Relaxed structures: LaCu2Sn2

The amount of Sb in LaCu2Sn2 was varied, by putting it in place of one Sn atom (5-fold site) in cells of 20 and 10 atoms. In each cell the atoms and the lattice relaxed.

Sb substituting for Sn (5-fold site) in LaCu2Sn2 (P4/nmm), 12.5% Sb, relaxed in r2SCAN (VASP):
{"group": "I4mm", "cell": {"a": 6.332, "c": 21.413}, "sites": [["Cu", "2a", 0, 0, 0.0679], ["Cu", "2a", 0, 0, 0.5677], ["Cu", "4b", 0, 0.5, 0.4322], ["Cu", "8c", 0.25, 0.25, 0.2502], ["La", "2a", 0, 0, 0.3676], ["La", "2a", 0, 0, 0.8692], ["La", "4b", 0, 0.5, 0.131], ["Sb", "2a", 0, 0, 0.6864], ["Sn", "2a", 0, 0, 0.1868], ["Sn", "4b", 0, 0.5, 0.3134], ["Sn", "8c", 0.2499, 0.2499, 0.5001]]}

Sb substituting for Sn (5-fold site) in LaCu2Sn2 (P4/nmm), 12.5% Sb, relaxed in PBE (GPAW):
{"group": "I4mm", "cell": {"a": 6.379, "c": 21.502}, "sites": [["Cu", "2a", 0, 0, 0.068], ["Cu", "2a", 0, 0, 0.5676], ["Cu", "4b", 0, 0.5, 0.4322], ["Cu", "8c", 0.2495, 0.2495, 0.7502], ["La", "2a", 0, 0, 0.3676], ["La", "2a", 0, 0, 0.8695], ["La", "4b", 0, 0.5, 0.1309], ["Sb", "2a", 0, 0, 0.6861], ["Sn", "2a", 0, 0, 0.1869], ["Sn", "4b", 0, 0.5, 0.3134], ["Sn", "8c", 0.2499, 0.2499, 0.5001]]}

Sb substituting for Sn (5-fold site) in LaCu2Sn2 (P4/nmm), 12.5% Sb, relaxed in PBEsol (VASP):
{"group": "I4mm", "cell": {"a": 6.29, "c": 21.089}, "sites": [["Cu", "2a", 0, 0, 0.0678], ["Cu", "2a", 0, 0, 0.5672], ["Cu", "4b", 0, 0.5, 0.4326], ["Cu", "8c", 0.249, 0.249, 0.7501], ["La", "2a", 0, 0, 0.3681], ["La", "2a", 0, 0, 0.87], ["La", "4b", 0, 0.5, 0.1305], ["Sb", "2a", 0, 0, 0.6863], ["Sn", "2a", 0, 0, 0.1873], ["Sn", "4b", 0, 0.5, 0.3133], ["Sn", "8c", 0.25, 0.25, 0.5]]}

Sb substituting for Sn (5-fold site) in LaCu2Sn2 (P4/nmm), 25% Sb, relaxed in r2SCAN (VASP):
10
Lattice="0 3.1764 -3.1764 0 3.1764 3.1764 10.6507 0 0" pbc="T T T"
Sn 1.365 1.588 -1.588
Cu 3.903 1.588 -1.588
La 8.083 1.588 -1.588
Cu 0.016 0 0
Sn 5.329 0 0
Cu 0.016 3.176 0
Sn 5.329 3.176 0
La 2.534 1.588 1.588
Cu 6.749 1.588 1.588
Sb 9.282 1.588 1.588

Sb substituting for Sn (5-fold site) in LaCu2Sn2 (P4/nmm), 25% Sb, relaxed in PBE (GPAW):
10
Lattice="0 3.1956 -3.1956 0 3.1956 3.1956 10.7151 0 0" pbc="T T T"
Sn 1.374 1.598 -1.598
Cu 3.92 1.598 -1.598
La 8.137 1.598 -1.598
Cu 0.014 0 0
Sn 5.361 0 0
Cu 0.014 3.196 0
Sn 5.361 3.196 0
La 2.548 1.598 1.598
Cu 6.795 1.598 1.598
Sb 9.337 1.598 1.598

Sb substituting for Sn (5-fold site) in LaCu2Sn2 (P4/nmm), 25% Sb, relaxed in PBEsol (VASP):
10
Lattice="0 3.1479 -3.1479 0 3.1479 3.1479 10.5253 0 0" pbc="T T T"
Sn 1.347 1.574 -1.574
Cu 3.856 1.574 -1.574
La 7.99 1.574 -1.574
Cu 0.01 0 0
Sn 5.264 0 0
Cu 0.01 3.148 0
Sn 5.264 3.148 0
La 2.509 1.574 1.574
Cu 6.671 1.574 1.574
Sb 9.178 1.574 1.574
